Crystal record: RbZnCoH6 (P312)

The starting structure is a calculated one from the Alexandria database (agm005098487).

Method
The geometry is from PBEsol (VASP, 520 eV cutoff) under symmetry constraints. Single-point runs followed with the hybrid HSE06 (Quantum ESPRESSO). Values from r2SCAN (GPAW) follow a separate relaxation.

Computing times, on virtual CPUs of a shared Intel Xeon server
Method | k-points | One run
PBEsol (VASP) | 7×7×4 | not given
r2SCAN (GPAW) | 7×7×4 | 1.8 min on 2 CPUs
TASK (GPAW) | 7×7×4 | 68 s on 2 CPUs
HSE06 (Quantum ESPRESSO) | 4×4×3 | not given
HSEsol (VASP) | 4×4×3 | not given
RPA@r2SCAN (VASP) | n/a | not given
HSE06+BSE (VASP) | 9×9×6 | not given
PBEsol+DMFT (w2dynamics) | 10×10×6 | not given
One run is the wall time to compute the 9-atom cell from scratch, at fixed geometry with those k-points, plus any analysis of its bands, orbitals and charges, which differs between methods. Semilocal runs correct the energies, forces and stresses of HSEsol (VASP) for a coarse k-mesh, and a single run's time leaves them out. The time of a method with +BSE in its name includes its semilocal bands and screening, but not the run whose gap it borrows. The RPA's time for a cell covers about twenty starts of its program, on the primitive cell and several k-meshes, which count as one run. DMFT's k-points and times are for primitive cells, which can have fewer atoms, and one run covers its bands and all the iterations of its loop.

The HSE06 k-mesh misses a band edge, which was reached by a step of 0.21 eV along the PBEsol bands. The properties listed below are for a state with no moment on Co.

Structure
The crystal is trigonal (P312). Its primitive cell in POSCAR format:
RbZnCoH6
1.0
4.4151 0 0
-2.2075 3.8235 0
0 0 5.9146
H Co Zn Rb
6 1 1 1
Direct
0.0546 0.395 0.3425
0.605 0.6596 0.3425
0.3404 0.9454 0.3425
0.605 0.9454 0.6575
0.3404 0.395 0.6575
0.0546 0.6596 0.6575
0.3333 0.6667 0.5
0.6667 0.3333 0.5
0 0 0

Stability
At 0 K, PBEsol finds no imaginary vibration at the zone centre. The machine-learned potential SevenNet-0+D3(BJ) relaxes the crystal into a higher symmetry, or very nearly so. The RPA's numerical error is about 5 meV per atom in a crystal with a clear gap and 15 in one without, or at times three times that, so it doesn't resolve smaller differences. Its formation energies count from magnetic elements whose own energies can be 0.1 to 0.2 eV per atom off. In RPA@r2SCAN (VASP), at the PBEsol geometry and so with some strain energy, this crystal's formation energy from the elements is −0.076 eV/atom.

Properties
Band gap (eV): PBEsol gives 1.69, HSE06 gives 3.17, r2SCAN gives 2.11
Formation energy (eV/atom): PBEsol gives −0.157, r2SCAN gives −0.157
Volume per atom (Å³): PBEsol gives 11.09, r2SCAN gives 11.34
Mean static permittivity: PBEsol gives 10.8
Bulk modulus (GPa): PBEsol gives 40, r2SCAN gives 41

In PBEsol the gap is indirect; the valence edge is mainly Co d and H s; the conduction edge is mainly Co d. Local-orbital LDA in the program SIESTA disagrees on the formation energy, giving −0.327 eV/atom. Dynamical mean-field theory (PBEsol+DMFT in w2dynamics; U = 7.3 eV and J = 0.88 eV on Co d) describes the paramagnet at 600 K. Such results depend on U and J, and a gap is typically 0.6 eV off. The paramagnet is an insulator, whose states are 87% Co d just below the gap and 37% just above. It has a gap of about 1.8 eV and no large unscreened d moment. Excitons were added by the Bethe-Salpeter equation (HSE06+BSE, in VASP), on r2SCAN bands moved rigidly to the gap of HSE06. In tests, such excitons' binding energies lay 10 to 90% above those of published calculations. The ions are held still. In a polar crystal their screening weakens the real binding, at times severalfold if it is well under 1 eV. HSE06's gap is often 1 to 3 eV too narrow in a wide-gap crystal, and about 1 eV in a thin film, which puts the excitons too low by as much, and an index up to 15% too high. In HSE06+BSE, the lowest direct exciton's binding energy is 1.54 eV and the lowest bright exciton's energy is 2.79 eV. The binding energy counts from the smallest direct gap, and that exciton is dark or weak.